Computed properties of Au8Pb2Sb (C2/m)

This crystal was built from Ag8Sn2Sb (C2/m) by replacing Sn by In, then replacing Ag by Au, then replacing In by Pb.

r2SCAN: meta-GGA DFT (VASP), gave the structure
PBEsol: plane-wave DFT (VASP), relaxed for itself
PET-MAD-S 1.6: machine-learned potential, relaxed for itself

Computing times, on virtual CPUs of a shared AMD EPYC server
Method | k-points | One run
r2SCAN (VASP) | 6×6×8 | 3.3 min on 8 CPUs
PBEsol (VASP) | 6×6×8 | 3.1 min on 4 CPUs
PET-MAD-S 1.6 | n/a | under 1 s on 1 CPU
One run is the wall time to compute the 11-atom cell from scratch, at fixed geometry with those k-points, plus any analysis of its bands, orbitals and charges, which differs between methods.

The density of states is a broadened average over interpolated bands, and can be 20% or more from the value at the Fermi level itself.

data_Au8Pb2Sb
_symmetry_space_group_name_H-M 'C2/m'
_symmetry_Int_Tables_number 12
_cell_length_a 7.821
_cell_length_b 13.499
_cell_length_c 5.842
_cell_angle_alpha 90
_cell_angle_beta 130.69
_cell_angle_gamma 90
loop_
_atom_site_label
_atom_site_fract_x
_atom_site_fract_y
_atom_site_fract_z
Au1 0 0.2232 0
Au2 0.6019 0 0.3758
Au3 0.2835 0.3924 0.1771
Pb1 0 0.3002 0.5
Sb1 0 0 0

Property | r2SCAN | PBEsol | PET-MAD-S 1.6
Formation energy (eV/atom) | 0.017 | 0.029 | 0.040
Volume per atom (Å³) | 21.26 | 20.48 | 21.40
Bulk modulus (GPa) | n/a | n/a | 90
Density of states within 0.4 eV of E_F (states/eV per atom) | 0.33 | 0.34 | n/a

It has no band gap in r2SCAN.

At 0 K, PET-MAD-S 1.6 finds a vibration that is very soft or unstable.